Monoclinic Ag2In2SeS3 from first principles

Ag2In2SeS3 was modelled from AgInS2 (Pmn21) by replacing 25% of the S by Se in an ordered pattern.

Method
Our DFT code relaxed the cell in r2SCAN, with our DFT code's soft PAW datasets, plane waves to 500 eV, Gaussian smearing of 0.1 eV. A copy was also relaxed with PBEsol (our DFT code), the machine-learned potential PET-OMat-S and MS0 (VASP).

Computing times, on virtual CPUs of a shared AMD EPYC server
Method | k-points | One run
r2SCAN (our DFT code) | 10×5×7 | 3 min on 1 CPU
PBEsol (our DFT code) | 10×5×7 | 1.9 min on 1 CPU
LAK (VASP) | 10×5×7 | not given
MS0 (VASP) | 10×5×7 | not given
HISS (our DFT code) | 8×4×6 | 95 s on 6 CPUs
HSE06 (our DFT code) | 8×4×6 | 95 s on 6 CPUs
PET-OMat-S | n/a | under 1 s on 1 CPU
One run is the wall time to compute the 8-atom cell from scratch, at fixed geometry with those k-points, plus any analysis of its bands, orbitals and charges, which differs between methods.

The formation energy's elemental references include the S8 molecule. MS0 is the first meta-GGA “made simple”. The density of states is a broadened average over interpolated bands, and can be 20% or more from the value at the Fermi level itself.

Structure
The crystal is monoclinic (Pm). Its primitive cell in POSCAR format:
Ag2In2SeS3
1.0
4.212 0 0
0 8.4177 0.0186
0 0.0132 5.823
Se S Ag In
1 3 2 2
Direct
0 0.3697 0.7312
0.5 0.6293 0.2217
0 0.8696 0.7289
0.5 0.1333 0.2316
0 0.0858 0.0167
0.5 0.9019 0.5025
0 0.6382 0.9661
0.5 0.3722 0.4521

Stability
At 0 K, PBEsol finds no imaginary vibration at the zone centre.

Properties
Property | Method and value
Formation energy (eV/atom) | r2SCAN gives −0.502, PBEsol gives −0.356, PET-OMat-S gives −0.378, MS0 gives −0.364
Volume per atom (Å³) | r2SCAN gives 25.81, PBEsol gives 24.92, PET-OMat-S gives 26.58, MS0 gives 26.17
Bulk modulus (GPa) | PBEsol gives 55, PET-OMat-S gives 34
Density of states within 0.4 eV of E_F (states/eV per atom) | r2SCAN gives 0.05, PBEsol gives 0.08, MS0 gives 0.06
Shear modulus (GPa) | PBEsol gives 13, PET-OMat-S gives 12
Debye temperature from elasticity (K) | PBEsol gives 184, PET-OMat-S gives 180

It has no band gap in r2SCAN, and the states at the Fermi level are mainly S p and Ag d.